Crystal record: LiNaO2 (P4/mmm)

LiNaO2 was modelled from CaAgO2 (Cmme) by replacing Ag by Na, then replacing Ca by Li.

How was it computed?
VASP relaxed the cell in PBEsol, with PBE PAW potentials (Li_sv, O, Na_pv), a 520 eV cutoff, Gaussian smearing of 0.1 eV. A copy was also relaxed with the machine-learned potential SevenNet-0.

Computing times, on virtual CPUs of a shared server
Method | k-points | One run
PBEsol (VASP) | 12×12×9 | 62 s on 1 CPU
r2SCAN (VASP) | 12×12×9 | 3 min on 1 CPU
SevenNet-0 | n/a | under 1 s on 1 CPU
One run is the wall time to compute the 4-atom cell from scratch, at fixed geometry with those k-points, plus any analysis of its bands, orbitals and charges, which differs between methods.

A machine-learned potential finds that this structure, once disturbed, distorts and gains at least 227 meV per atom. The density of states is a broadened average over interpolated bands, and can be 20% or more from the value at the Fermi level itself. The Fermi velocity is from interpolated bands, which at times puts it 10 to 20% too low.

Where are the atoms?
The crystal is tetragonal (P4/mmm). Its primitive cell in extended XYZ format, in Å:
4
Lattice="3.1378 0 0 0 3.1378 0 0 0 4.4334" pbc="T T T"
O 0 0 2.217
O 1.569 1.569 0
Li 0 0 0
Na 1.569 1.569 2.217

What is known of its stability?
At 0 K, PBEsol finds it unstable against strain.

What does the calculation predict?
Property | PBEsol | SevenNet-0
Formation energy (eV/atom) | −0.642 | −0.769
Volume per atom (Å³) | 10.91 | 12.04
Density of states at E_F (states/eV per atom) | 2.01 | n/a
Highest phonon at Γ (cm⁻¹) | 433 | 345
Mean Fermi velocity (10⁵ m/s) | 1.2 | n/a

It has no band gap in PBEsol, and the states at the Fermi level are mainly O p.